Relaxed structures: SrSnNbTiO6

Hydrostatic pressure was applied to SrSnNbTiO6. The atoms and the lattice relaxed at each pressure.

SrSnNbTiO6 (F-43m), at 2.5 GPa, relaxed in PBE (Quantum ESPRESSO):
{"group": "F-43m", "cell": {"a": 7.972}, "sites": [["Nb", "4a", 0, 0, 0], ["O", "24f", 0, 0, 0.2516], ["Sn", "4c", 0.25, 0.25, 0.25], ["Sr", "4d", 0.25, 0.25, 0.75], ["Ti", "4b", 0, 0, 0.5]]}

SrSnNbTiO6 (F-43m), at 5 GPa, relaxed in PBE (Quantum ESPRESSO):
{"group": "F-43m", "cell": {"a": 7.937}, "sites": [["Nb", "4a", 0, 0, 0], ["O", "24f", 0, 0, 0.2518], ["Sn", "4c", 0.25, 0.25, 0.25], ["Sr", "4d", 0.25, 0.25, 0.75], ["Ti", "4b", 0, 0, 0.5]]}

SrSnNbTiO6 (F-43m), at 7.5 GPa, relaxed in PBE (Quantum ESPRESSO):
{"group": "F-43m", "cell": {"a": 7.904}, "sites": [["Nb", "4a", 0, 0, 0], ["O", "24f", 0, 0, 0.2519], ["Sn", "4c", 0.25, 0.25, 0.25], ["Sr", "4d", 0.25, 0.25, 0.75], ["Ti", "4b", 0, 0, 0.5]]}
